Computed properties of CdSb2 (Pna21)

CdSb2 was built from CdP2 (P43212) by relaxing it anew from a structure of space group Pna21, then replacing P by Sb.

We optimised the atoms and lattice with plane-wave PBE in VASP, keeping the symmetry. We then ran the hybrid HSE06@PBE (GPAW) on the result. For comparison we relaxed it with the machine-learned potential PET-OMat-S and r2SCAN (VASP).

Computing times, on virtual CPUs of a shared server
Method | k-points | One run
PBE (VASP) | 2×4×4 | not given
r2SCAN (VASP) | 2×4×4 | not given
HSE06@PBE (GPAW) | 1×2×3 | 1.7 min on 4 CPUs
PET-OMat-S | n/a | under 1 s on 1 CPU
One run is the wall time to compute the 12-atom cell from scratch, at fixed geometry with those k-points, plus any analysis of its bands, orbitals and charges, which differs between methods.

Property | Method and value
Band gap (eV) | PBE gives 0.55, HSE06@PBE gives 0.98, r2SCAN gives 0.89
Formation energy (eV/atom) | PBE gives −0.022, PET-OMat-S gives 0.014
Volume per atom (Å³) | PBE gives 37.16, PET-OMat-S gives 37.49, r2SCAN gives 36.02
Bulk modulus (GPa) | PBE gives 32, PET-OMat-S gives 30
Harmonic-mean electron mass (m_e) | PBE gives 0.113
Harmonic-mean hole mass (m_e) | PBE gives 0.36

In PBE the gap is direct; the valence edge is mainly Sb p; the conduction edge is mainly Sb s, Sb p and Cd s.

At 0 K, PBE finds no imaginary vibration at the zone centre.

The crystal is orthorhombic (Pna21). Its primitive cell in extended XYZ format, in Å:
12
Lattice="11.3376 0 0 0 -6.2882 0 0 0 -6.2546" pbc="T T T"
Sb 5.714 -4.663 -2.593
Sb 5.624 -1.625 -5.72
Sb 0.045 -4.769 -2.593
Sb 11.293 -1.519 -5.72
Sb 1.602 -2.658 -3.658
Sb 9.736 -3.63 -0.531
Sb 7.271 -0.486 -3.658
Sb 4.067 -5.802 -0.531
Cd 3.991 -3.817 -4.711
Cd 7.347 -2.471 -1.584
Cd 9.659 -5.615 -4.711
Cd 1.678 -0.673 -1.584

Cd has 4 Sb at 2.86 to 2.91 Å.